Crystal record: CaBiAsO6 (P312)

This crystal was built from SrBi2O6 (P-31m) by replacing 50% of the Bi by As in an ordered pattern, then replacing Sr by Ca.

How was it computed?
The geometry is from r2SCAN (our DFT code, 500 eV cutoff) under symmetry constraints. Single-point runs followed with the hybrid HSE06 (our DFT code) and RPA@r2SCAN (VASP). Values from PBEsol (VASP) follow a separate relaxation.

Computing times, on virtual CPUs of a shared AMD EPYC server
Method | k-points | One run
r2SCAN (our DFT code) | 6×6×5 | 38 s on 1 CPU
PBEsol (VASP) | 6×6×5 | not given
r2SCAN+D3(BJ) (our DFT code) | 6×6×5 | 18 s on 1 CPU
DD-r2SCANH (our DFT code) | 3×3×3 | 45 s on 1 CPU
HSE06 (our DFT code) | 3×3×3 | 40 s on 1 CPU
RPA@r2SCAN (VASP) | n/a | not given
One run is the wall time to compute the 9-atom cell from scratch, at fixed geometry with those k-points, plus any analysis of its bands, orbitals and charges, which differs between methods. One run of DD-r2SCANH (our DFT code) leaves out the run for its permittivity. Semilocal runs correct the energies, forces and stresses of HSE06 (our DFT code) for a coarse k-mesh, and a single run's time leaves them out. The RPA's time for a cell covers about twenty starts of its program, on the primitive cell and several k-meshes, which count as one run.

Spin-orbit coupling is left out of the properties listed below, though the crystal holds Bi. The RPA's numerical error is about 5 meV per atom in a crystal with a clear gap and 15 in one without, or at times three times that, so it doesn't resolve smaller differences. The HSE06 k-mesh is coarse, which can put its gap about 0.05 eV off.

What does the calculation predict?
Property | r2SCAN | HSE06 | PBEsol | RPA@r2SCAN
Band gap (eV) | 2.20 | 3.26 | 1.62 | n/a
Formation energy (eV/atom) | −1.675 | n/a | −1.643 | −1.727
Volume per atom (Å³) | 13.10 | n/a | 13.17 | n/a
Mean static permittivity | 11.3 | n/a | 12.0 | n/a
Bulk modulus (GPa) | n/a | n/a | 102 | n/a
Harmonic-mean electron mass (m_e) | 0.455 | 0.457 | 0.411 | n/a

In r2SCAN the gap is indirect; the valence edge is mainly O p; the conduction edge is mainly O p and Bi s. The hybrid DD-r2SCANH in our DFT code disagrees on the band gap, giving 4.31 eV. The cohesive energies that follow leave out zero-point motion and spin-orbit coupling. Auxiliary-field quantum Monte Carlo (AFQMC, in our DFT code with VASP) gives a cohesive energy of 4.34 ± 0.08 eV/atom at the r2SCAN geometry, while PBEsol gives 4.79, r2SCAN gives 4.35, Hartree-Fock gives 1.92 and the RPA on Hartree-Fock's orbitals gives 3.78.

What is known of its stability?
At 0 K, r2SCAN finds no imaginary vibration at the zone centre.

Where are the atoms?
Trigonal, P312 (No. 149), with a = 5.204 Å, c = 5.026 Å
O 6l (0.0359, 0.3862, 0.286)
Ca 1a (0, 0, 0)
As 1d (1/3, 2/3, 1/2)
Bi 1f (2/3, 1/3, 1/2)

Ca has 6 O at 2.40 Å; Bi has 6 O at 2.10 Å; As has 6 O at 1.85 Å.